Computed properties of MoSi2C3 (P63mc)

The starting structure is that of SiC (P6_3mc), with 1/3 of the Si replaced by Mo in one ordered arrangement.

How was it computed?
PBEsol: plane-wave DFT (VASP), gave the structure
PET-OMat-S: machine-learned potential, relaxed for itself

Computing times, on virtual CPUs of a shared server
Method | k-points | One run
PBEsol (VASP) | 13×13×2 | 3.4 min on 1 CPU
r2SCAN (VASP) | 13×13×2 | 6.3 min on 2 CPUs
PET-OMat-S | n/a | under 1 s on 1 CPU
One run is the wall time to compute the 12-atom cell from scratch, at fixed geometry with those k-points, plus any analysis of its bands, orbitals and charges, which differs between methods.

The density of states is a broadened average over interpolated bands, and can be 20% or more from the value at the Fermi level itself. The formation energy's elemental references include diamond-cubic C.

Where are the atoms?
The crystal is hexagonal (P63mc). Its primitive cell in fractional coordinates:
a, b, c = 3.088, 3.088, 16.13 Å; α, β, γ = 90°, 90°, 120°
C 0 0 0.8651
C 0 0 0.3651
C 0.3333 0.6667 0.7089
C 0.6667 0.3333 0.2089
C 0.6667 0.3333 0.5535
C 0.3333 0.6667 0.0535
Si 0.3333 0.6667 0.8283
Si 0.6667 0.3333 0.3283
Si 0.6667 0.3333 0.6717
Si 0.3333 0.6667 0.1717
Mo 0 0 0.4956
Mo 0 0 0.9956

What does the calculation predict?
Method | Formation energy (eV/atom) | Volume per atom (Å³) | Bulk modulus (GPa) | Density of states within 0.4 eV of E_F (states/eV per atom)
PBEsol | 0.101 | 11.10 | n/a | 0.30
PET-OMat-S | 0.103 | 11.23 | 203 | n/a

It has no band gap in PBEsol, and the states at the Fermi level are mainly Mo d.

What is known of its stability?
At 0 K, PET-OMat-S finds no imaginary vibration in a supercell of 48 atoms. In PBEsol it is unstable against its elements.